Orthorhombic TlInZr2O6 from first principles

TlInZr2O6 was modelled from TlGaZr2O6 (Amm2; itself made from PbZrO3 by substitution) by replacing Ga by In.

Method
PBEsol: plane-wave DFT (VASP), gave the structure
HSE06@PBE: hybrid DFT (GPAW), at the PBEsol geometry
SevenNet-0: machine-learned potential, relaxed for itself

Computing times, on virtual CPUs of a shared server
Method | k-points | One run
PBEsol (VASP) | 4×7×7 | not given
r2SCAN (VASP) | 4×7×7 | not given
HSE06@PBE (GPAW) | 2×4×4 | 5.3 min on 4 CPUs
SevenNet-0 | n/a | under 1 s on 1 CPU
One run is the wall time to compute the 10-atom cell from scratch, at fixed geometry with those k-points, plus any analysis of its bands, orbitals and charges, which differs between methods.

A machine-learned potential finds that this structure, once disturbed, distorts and gains at least 68 meV per atom. Spin-orbit coupling is left out of the properties listed below, though the crystal holds Tl.

Structure
The crystal is orthorhombic (Amm2). Its primitive cell in extended XYZ format, in Å:
10
Lattice="8.1448 0 0 0 2.9 3.0428 0 -2.9 3.0428" pbc="T T T"
O 1.747 -1.593 1.872
O 1.747 1.593 1.872
O 0 0 3.286
O 6.398 -1.593 1.872
O 6.398 1.593 1.872
O 4.072 0 3.353
In 0 0 5.402
Zr 2.029 0 3.09
Zr 6.115 0 3.09
Tl 4.072 0 6.02

Zr has 6 O at 2.03 to 2.26 Å; Tl has 7 O at 2.67 to 2.92 Å; In has 5 O at 2.12 to 2.24 Å.

Properties
Property | PBEsol | HSE06@PBE | SevenNet-0
Band gap (eV) | 0.91 | 1.81 | n/a
Formation energy (eV/atom) | −2.406 | n/a | −2.325
Volume per atom (Å³) | 14.37 | n/a | 15.14
Harmonic-mean electron mass (m_e) | 0.345 | n/a | n/a

In PBEsol the gap is indirect; the valence edge is mainly O p and Tl s.

Stability
At 0 K, SevenNet-0 finds it unstable, with imaginary vibration at the zone centre (down to 26i cm⁻¹).